Al4As3Sb (P3m1)

The starting structure is that of AlAs (P6_3mc), with 1/4 of the As replaced by Sb in one ordered arrangement.

PBEsol: plane-wave DFT (VASP), gave the structure
G0W0@PBE: many-body GW (VASP), at the PBEsol geometry
SevenNet-l3i5+D3(BJ): machine-learned potential, relaxed for itself

Computing times, on virtual CPUs of a shared server
Method | k-points | One run
PBEsol (VASP) | 7×7×2 | not given
r2SCAN+D3(BJ) (GPAW) | 7×7×2 | 2.5 min on 4 CPUs
HSE06@PBE (GPAW) | 4×4×1 | 38 s on 2 CPUs
G0W0@PBE (VASP) | 3×3×1 | not given
SevenNet-l3i5+D3(BJ) | n/a | 1 s on 1 CPU
One run is the wall time to compute the 8-atom cell from scratch, at fixed geometry with those k-points, plus any analysis of its bands, orbitals and charges, which differs between methods.

The G0W0@PBE gap is rough, as its k-mesh is coarse.

The crystal is trigonal, P3m1 (No. 156), with a = 4.092 Å, c = 13.480 Å. Its sites are Al 1b (1/3, 2/3, 0.9955), 1c (2/3, 1/3, 0.7535), 1b (1/3, 2/3, 0.5121), 1c (2/3, 1/3, 0.2365); As 1b (1/3, 2/3, 0.8120), 1c (2/3, 1/3, 0.5700), 1c (2/3, 1/3, 0.0536); Sb 1b (1/3, 2/3, 0.3147).

Property | Method and value
Band gap (eV) | PBEsol gives 0.54, G0W0@PBE gives 1.40
Formation energy (eV/atom) | PBEsol gives −0.319, SevenNet-l3i5+D3(BJ) gives −0.317
Volume per atom (Å³) | PBEsol gives 24.43, SevenNet-l3i5+D3(BJ) gives 24.32
Bulk modulus (GPa) | PBEsol gives 66, SevenNet-l3i5+D3(BJ) gives 64

In PBEsol the gap is direct; the valence edge is mainly Sb p; the conduction edge is mainly Al s and As s. The tight-binding model GFN1-xTB disagrees on the volume per atom, giving 22.53 Å³.

At 0 K, PBEsol finds no imaginary vibration at the zone centre.